Relaxed structures: Ba3Nb2O8

In Ba3Nb2O8, one Nb atom in 4 was replaced by In or Sb. All runs used one cell of 26 atoms, in which the atoms and the lattice relaxed.

In substituting for Nb in Ba3Nb2O8 (R-3m), 1 in 4, spin-polarized, relaxed in r2SCAN:
26
Lattice="-2.9992 5.1947 0 2.9992 5.1947 0 0 -3.4631 -14.5979" pbc="T T T"
Ba 0 6.926 -14.588
O 0 3.463 -14.303
Nb 0 0 -13.015
O 0 -1.739 -12.393
O -1.506 0.87 -12.393
O 1.506 0.87 -12.393
Ba 0 3.463 -11.707
Ba 0 6.926 -10.279
O 0 1.734 -9.542
O -1.497 4.328 -9.542
O 1.497 4.328 -9.542
Nb 0 0 -8.891
O 0 6.926 -7.839
Ba 0 3.463 -7.471
O 0 0 -7.044
In 0 6.926 -5.884
O -1.422 2.642 -4.92
O 1.422 2.642 -4.92
O 0 5.105 -4.92
Ba 0 0 -4.362
Ba 0 3.463 -2.803
O -1.508 6.056 -2.173
O 1.508 6.056 -2.173
O 0 8.667 -2.173
Nb 0 6.926 -1.55
O 0 3.463 -0.253

In substituting for Nb in Ba3Nb2O8 (R-3m), 1 in 4, spin-polarized, relaxed in PBEsol:
26
Lattice="-2.982 5.165 0 2.982 5.165 0 0 -3.4433 -14.3888" pbc="T T T"
Ba 0 -3.443 -14.385
O 0 3.443 -14.085
Nb 0 0 -12.825
O 0 -1.741 -12.21
O -1.508 0.871 -12.21
O 1.508 0.871 -12.21
Ba 0 3.443 -11.516
Ba 0 6.887 -10.141
O 0 1.734 -9.403
O -1.48 4.298 -9.403
O 1.48 4.298 -9.403
Nb 0 0 -8.759
O 0 6.887 -7.695
Ba 0 3.443 -7.269
O 0 0 -6.914
In 0 6.887 -5.714
O -1.352 2.663 -4.912
O 1.352 2.663 -4.912
O 0 5.004 -4.912
Ba 0 0 -4.296
Ba 0 3.443 -2.793
O -1.508 6.016 -2.158
O 1.508 6.016 -2.158
O 0 8.628 -2.158
Nb 0 6.887 -1.537
O 0 3.443 -0.268

Sb substituting for Nb in Ba3Nb2O8 (R-3m), 1 in 4, relaxed in r2SCAN:
26
Lattice="-3.0321 5.2518 0 3.0321 5.2518 0 0 -3.5012 -14.2584" pbc="T T T"
Ba 0 -3.501 -14.255
O 0 3.501 -13.963
Nb 0 0 -12.71
O 0 -1.747 -12.094
O -1.513 0.873 -12.094
O 1.513 0.873 -12.094
Ba 0 3.501 -11.393
Ba 0 7.002 -9.993
O 0 1.746 -9.3
O -1.52 4.379 -9.3
O 1.52 4.379 -9.3
Nb 0 0 -8.678
O 0 7.002 -7.452
Ba 0 3.501 -7.153
O 0 0 -6.842
Sb 0 7.002 -5.581
O -1.496 2.637 -4.956
O 1.496 2.637 -4.956
O 0 5.229 -4.956
Ba 0 0 -4.263
Ba 0 3.501 -2.85
O -1.513 6.129 -2.158
O 1.513 6.129 -2.158
O 0 8.749 -2.158
Nb 0 7.002 -1.541
O 0 3.501 -0.289

Sb substituting for Nb in Ba3Nb2O8 (R-3m), 1 in 4, relaxed in PBEsol:
26
Lattice="-3.0074 5.2089 0 3.0074 5.2089 0 0 -3.4726 -14.1325" pbc="T T T"
Ba 0 -3.473 -14.129
O 0 3.473 -13.826
Nb 0 0 -12.595
O 0 -1.747 -11.983
O -1.513 0.873 -11.983
O 1.513 0.873 -11.983
Ba 0 3.473 -11.288
Ba 0 6.945 -9.911
O 0 1.744 -9.224
O -1.497 4.337 -9.224
O 1.497 4.337 -9.224
Nb 0 0 -8.604
O 0 6.945 -7.409
Ba 0 3.473 -7.097
O 0 0 -6.77
Sb 0 6.945 -5.53
O -1.464 2.627 -4.906
O 1.464 2.627 -4.906
O 0 5.163 -4.906
Ba 0 0 -4.22
Ba 0 3.473 -2.825
O -1.512 6.072 -2.141
O 1.512 6.072 -2.141
O 0 8.691 -2.141
Nb 0 6.945 -1.528
O 0 3.473 -0.297
